Relaxed structures: Si2CGe

One point defect at a time was put into Si2CGe: C-on-Si antisite (3-fold site); Ge vacancy; C-on-Ge antisite. The perfect cell has 28 atoms. Its lattice was held, and the atoms relaxed.

A neutral C-on-Si antisite (3-fold site) in Si2CGe (R3m), 28-atom cell, relaxed in r2SCAN (VASP):
{"group": "R3", "cell": {"a": 9.141, "c": 17.649}, "sites": [["C", "3a", 0, 0, 0.5098], ["C", "3a", 0, 0, 0.8559], ["C", "9b", 0.0439, 0.8301, 0.5292], ["C", "9b", 0.1472, 0.4298, 0.8538], ["Ge", "3a", 0, 0, 0.4], ["Ge", "9b", 0.069, 0.8152, 0.02], ["Ge", "9b", 0.1327, 0.4094, 0.359], ["Si", "3a", 0, 0, 0.9634], ["Si", "9b", 0.052, 0.8145, 0.6355], ["Si", "9b", 0.0575, 0.8129, 0.1557], ["Si", "9b", 0.1333, 0.4188, 0.4935], ["Si", "9b", 0.184, 0.0349, 0.2936]]}

A neutral C-on-Si antisite (3-fold site) in Si2CGe (R3m), 28-atom cell, relaxed in PBEsol (GPAW):
{"group": "R3", "cell": {"a": 8.927, "c": 18.091}, "sites": [["C", "3a", 0, 0, 0.3689], ["C", "3a", 0, 0, 0.7147], ["C", "9b", 0.041, 0.8345, 0.3867], ["C", "9b", 0.1482, 0.426, 0.7077], ["Ge", "3a", 0, 0, 0.2606], ["Ge", "9b", 0.0698, 0.5821, 0.5476], ["Ge", "9b", 0.1296, 0.4062, 0.2191], ["Si", "3a", 0, 0, 0.8208], ["Si", "9b", 0.053, 0.8102, 0.4911], ["Si", "9b", 0.0612, 0.8111, 0.0147], ["Si", "9b", 0.1368, 0.4197, 0.352], ["Si", "9b", 0.1729, 0.0317, 0.1428]]}

A neutral Ge vacancy in Si2CGe (R3m), 28-atom cell, relaxed in r2SCAN (VASP):
{"group": "R3", "cell": {"a": 9.141, "c": 17.649}, "sites": [["C", "3a", 0, 0, 0.8596], ["C", "9b", 0.0509, 0.8056, 0.5269], ["C", "9b", 0.1462, 0.4355, 0.8584], ["Ge", "9b", 0.0696, 0.813, 0.0252], ["Ge", "9b", 0.143, 0.414, 0.3601], ["Si", "3a", 0, 0, 0.4811], ["Si", "3a", 0, 0, 0.9679], ["Si", "9b", 0.0461, 0.8071, 0.1598], ["Si", "9b", 0.0614, 0.8142, 0.6336], ["Si", "9b", 0.1418, 0.4268, 0.4962], ["Si", "9b", 0.1774, 0.0316, 0.2992]]}

A neutral Ge vacancy in Si2CGe (R3m), 28-atom cell, relaxed in PBEsol (GPAW):
{"group": "R3", "cell": {"a": 8.927, "c": 18.091}, "sites": [["C", "3a", 0, 0, 0.7175], ["C", "9b", 0.0497, 0.8072, 0.3842], ["C", "9b", 0.1447, 0.4326, 0.7139], ["Ge", "9b", 0.0718, 0.5886, 0.5514], ["Ge", "9b", 0.1404, 0.4137, 0.2201], ["Si", "3a", 0, 0, 0.3399], ["Si", "3a", 0, 0, 0.8242], ["Si", "9b", 0.0472, 0.807, 0.0179], ["Si", "9b", 0.0606, 0.8123, 0.489], ["Si", "9b", 0.1416, 0.4279, 0.3545], ["Si", "9b", 0.1726, 0.0288, 0.1518]]}

A neutral C-on-Ge antisite in Si2CGe (R3m), 28-atom cell, relaxed in r2SCAN (VASP):
{"group": "R3", "cell": {"a": 9.141, "c": 17.649}, "sites": [["C", "3a", 0, 0, 0.3524], ["C", "3a", 0, 0, 0.8598], ["C", "9b", 0.048, 0.8112, 0.5208], ["C", "9b", 0.1483, 0.4367, 0.8638], ["Ge", "9b", 0.0529, 0.8088, 0.0251], ["Ge", "9b", 0.1454, 0.4232, 0.3596], ["Si", "3a", 0, 0, 0.477], ["Si", "3a", 0, 0, 0.9675], ["Si", "9b", 0.0448, 0.8101, 0.1606], ["Si", "9b", 0.0558, 0.817, 0.6306], ["Si", "9b", 0.1416, 0.4295, 0.4953], ["Si", "9b", 0.1663, 0.4605, 0.9754]]}

A neutral C-on-Ge antisite in Si2CGe (R3m), 28-atom cell, relaxed in PBEsol (GPAW):
{"group": "R3", "cell": {"a": 8.927, "c": 18.091}, "sites": [["C", "3a", 0, 0, 0.2098], ["C", "3a", 0, 0, 0.717], ["C", "9b", 0.0478, 0.8127, 0.3754], ["C", "9b", 0.1463, 0.434, 0.7214], ["Ge", "9b", 0.0473, 0.8044, 0.886], ["Ge", "9b", 0.143, 0.4265, 0.2207], ["Si", "3a", 0, 0, 0.3304], ["Si", "3a", 0, 0, 0.8223], ["Si", "9b", 0.045, 0.8096, 0.0198], ["Si", "9b", 0.0506, 0.8184, 0.482], ["Si", "9b", 0.1399, 0.4302, 0.3547], ["Si", "9b", 0.166, 0.4591, 0.8302]]}
